Ti6Te3Se (Amm2)

This crystal was modelled from Ti3Te2 (I4/mmm) by replacing 25% of the Te by Se in an ordered pattern.

We optimised the atoms and lattice with plane-wave r2SCAN+D3(BJ) in our DFT code, keeping the symmetry. We then ran LDA (GPAW) on the result. For comparison we relaxed it with rVV10 (our DFT code).

Computing times, on virtual CPUs of a shared AMD EPYC server
Method | k-points | One run
r2SCAN+D3(BJ) (our DFT code) | 6×6×6 | 88 s on 1 CPU
rVV10 (our DFT code) | 6×6×6 | 75 s on 1 CPU
LDA (GPAW) | 6×6×6 | not given
rMS-RPBEl (VASP) | 6×6×6 | not given
One run is the wall time to compute the 10-atom cell from scratch, at fixed geometry with those k-points, plus any analysis of its bands, orbitals and charges, which differs between methods.

The density of states is a broadened average over interpolated bands, and can be 20% or more from the value at the Fermi level itself.

The crystal is orthorhombic (Amm2). Its primitive cell in fractional coordinates:
a, b, c = 4.887, 4.886, 9.071 Å; α, β, γ = 105.62°, 90°, 90°
Ti 0 0.999 0.9981
Ti 0.5 0.5013 0.0026
Ti 0 0.4125 0.8249
Ti 0.5 0.9136 0.8272
Ti 0.5 0.0923 0.1846
Ti 0 0.5924 0.1847
Se 0 0.1472 0.2945
Te 0.5 0.6665 0.333
Te 0.5 0.338 0.6761
Te 0 0.8372 0.6743

Property | Method and value
Formation energy (eV/atom) | r2SCAN+D3(BJ) gives −0.739, rVV10 gives −0.575
Volume per atom (Å³) | r2SCAN+D3(BJ) gives 20.86, rVV10 gives 21.84
Bulk modulus (GPa) | rVV10 gives 50
Density of states within 0.4 eV of E_F (states/eV per atom) | r2SCAN+D3(BJ) gives 0.71, rVV10 gives 0.88, LDA gives 0.84
Shear modulus (GPa) | rVV10 gives 30

It has no band gap in r2SCAN+D3(BJ), and the states at the Fermi level are mainly Ti d.

At 0 K, r2SCAN+D3(BJ) finds no imaginary vibration at the zone centre. Its r2SCAN+D3(BJ) energy of mixing from Ti3Te2 and Ti3Se2 in the I4/mmm structure is +8 meV/atom.